Relaxed structures: Ti4WC5

Biaxial strain was applied to Ti4WC5 in the (0001) plane. Positive strain is tensile. Indices refer to the conventional cell of the ordered crystal (R-3m). On the cubic axes of the simpler crystal in which Ti and W aren't told apart, (0001) is of the type {111}. The atoms and the rest of the lattice relaxed, so that the only stress is the imposed one.

Ti4WC5 (R-3m), -0.8% biaxial strain in the (0001) plane, relaxed in PBE (VASP):
{"group": "R-3m", "cell": {"a": 3.04, "c": 37.897}, "sites": [["C", "3a", 0, 0, 0], ["C", "6c", 0, 0, 0.2002], ["C", "6c", 0, 0, 0.4], ["Ti", "6c", 0, 0, 0.0993], ["Ti", "6c", 0, 0, 0.3003], ["W", "3b", 0, 0, 0.5]]}

Ti4WC5 (R-3m), +0.8% biaxial strain in the (0001) plane, relaxed in PBE (VASP):
{"group": "R-3m", "cell": {"a": 3.09, "c": 37.541}, "sites": [["C", "3a", 0, 0, 0], ["C", "6c", 0, 0, 0.2], ["C", "6c", 0, 0, 0.4], ["Ti", "6c", 0, 0, 0.0994], ["Ti", "6c", 0, 0, 0.3003], ["W", "3b", 0, 0, 0.5]]}

Ti4WC5 (R-3m), +1.6% biaxial strain in the (0001) plane, relaxed in PBE (VASP):
{"group": "R-3m", "cell": {"a": 3.114, "c": 37.368}, "sites": [["C", "3a", 0, 0, 0], ["C", "6c", 0, 0, 0.1999], ["C", "6c", 0, 0, 0.4], ["Ti", "6c", 0, 0, 0.0994], ["Ti", "6c", 0, 0, 0.3002], ["W", "3b", 0, 0, 0.5]]}

Ti4WC5 (R-3m), +1.6% biaxial strain in the (0001) plane, other dimensions held, relaxed in PBE (VASP):
{"group": "R-3m", "cell": {"a": 3.114, "c": 37.718}, "sites": [["C", "3a", 0, 0, 0], ["C", "6c", 0, 0, 0.1999], ["C", "6c", 0, 0, 0.4001], ["Ti", "6c", 0, 0, 0.0994], ["Ti", "6c", 0, 0, 0.3002], ["W", "3b", 0, 0, 0.5]]}
